Relaxed structures: TaWMoP3

One point defect at a time was put into TaWMoP3: W vacancy; W interstitial. The perfect cell has 24 atoms. Its lattice was held, and the atoms relaxed.

TaWMoP3 (R3), relaxed in r2SCAN:
{"group": "R3", "cell": {"a": 5.653, "c": 9.674}, "sites": [["Mo", "3a", 0, 0, 0.0004], ["P", "9b", 0.0031, 0.6667, 0.5], ["Ta", "3a", 0, 0, 0.3332], ["W", "3a", 0, 0, 0.6663]]}

A neutral W vacancy in TaWMoP3 (R3), 24-atom cell, relaxed in r2SCAN:
{"group": "R3", "cell": {"a": 11.305, "c": 9.674}, "sites": [["Mo", "3a", 0, 0, 0.9989], ["Mo", "9b", 0.1648, 0.3338, 0.3324], ["P", "9b", 0, 0.6683, 0.4996], ["P", "9b", 0.0044, 0.1668, 0.5025], ["P", "9b", 0.1596, 0.0003, 0.1665], ["P", "9b", 0.1641, 0.4971, 0.498], ["Ta", "3a", 0, 0, 0.6656], ["Ta", "9b", 0.0004, 0.4984, 0.6676], ["W", "9b", 0.1658, 0.3358, 0.6672]]}

A neutral W vacancy in TaWMoP3 (R3), 24-atom cell, relaxed in PBEsol:
{"group": "R3", "cell": {"a": 11.207, "c": 9.664}, "sites": [["Mo", "3a", 0, 0, 0.9986], ["Mo", "9b", 0.1653, 0.3346, 0.3319], ["P", "9b", 0.0005, 0.6685, 0.4997], ["P", "9b", 0.0048, 0.1656, 0.5002], ["P", "9b", 0.1584, 0.0004, 0.1684], ["P", "9b", 0.1644, 0.4969, 0.4984], ["Ta", "3a", 0, 0, 0.6659], ["Ta", "9b", 0.0008, 0.4986, 0.6678], ["W", "9b", 0.1656, 0.3355, 0.6674]]}

A neutral W interstitial in TaWMoP3 (R3), 24-atom cell, relaxed in r2SCAN:
25
Lattice="-5.6526 -3.2635 3.2247 -5.6526 3.2635 -3.2247 0 -6.527 -3.2247" pbc="T T T"
P -4.668 -4.703 -4.996
W -5.244 -6.31 -3.422
Ta -2.78 -4.832 -3.267
W -5.628 -3.245 -3.266
Ta -5.628 0.028 -3.278
Ta -8.368 -4.949 -3.23
Mo -3.036 -1.398 -3.136
P -1.822 -6.512 -1.66
P -10.359 -4.928 -1.66
P -4.583 -4.833 -1.652
P -7.558 -3.235 -1.74
P -1.833 -3.219 -1.668
P -4.739 -1.656 -1.579
P -7.428 -0.065 -1.552
P -1.949 -0.028 -1.63
P -7.407 -5.933 -1.093
W -8.714 -1.765 -0.242
W -5.387 -6.557 -0.064
Mo -2.778 -4.868 -0.071
Ta -5.691 -3.347 -0.089
W -2.741 -1.634 -0.042
Mo -6.785 -1.126 1.022
P -4.763 -4.87 1.458
P -4.506 -1.65 1.514
Mo -5.616 -3.214 3.089

A neutral W interstitial in TaWMoP3 (R3), 24-atom cell, relaxed in PBEsol:
25
Lattice="-5.6036 -3.2352 3.2215 -5.6036 3.2352 -3.2215 0 -6.4705 -3.2215" pbc="T T T"
P -4.644 -4.641 -4.992
W -5.19 -6.245 -3.423
Ta -2.749 -4.752 -3.276
Ta -5.577 0.015 -3.27
Ta -8.291 -4.921 -3.228
W -5.595 -3.222 -3.246
Mo -3.024 -1.407 -3.127
P -1.819 -6.447 -1.663
P -10.27 -4.913 -1.653
P -7.525 -3.204 -1.731
P -1.797 -3.178 -1.687
P -4.526 -4.795 -1.647
P -4.708 -1.661 -1.553
P -7.352 -0.073 -1.551
P -1.97 -0.017 -1.633
P -7.265 -5.807 -1.11
W -8.648 -1.729 -0.234
W -5.312 -6.525 -0.057
Mo -2.748 -4.807 -0.07
Ta -5.672 -3.352 -0.088
W -2.705 -1.634 -0.04
Mo -6.717 -1.11 1.025
P -4.729 -4.84 1.464
P -4.464 -1.662 1.5
Mo -5.586 -3.188 3.068
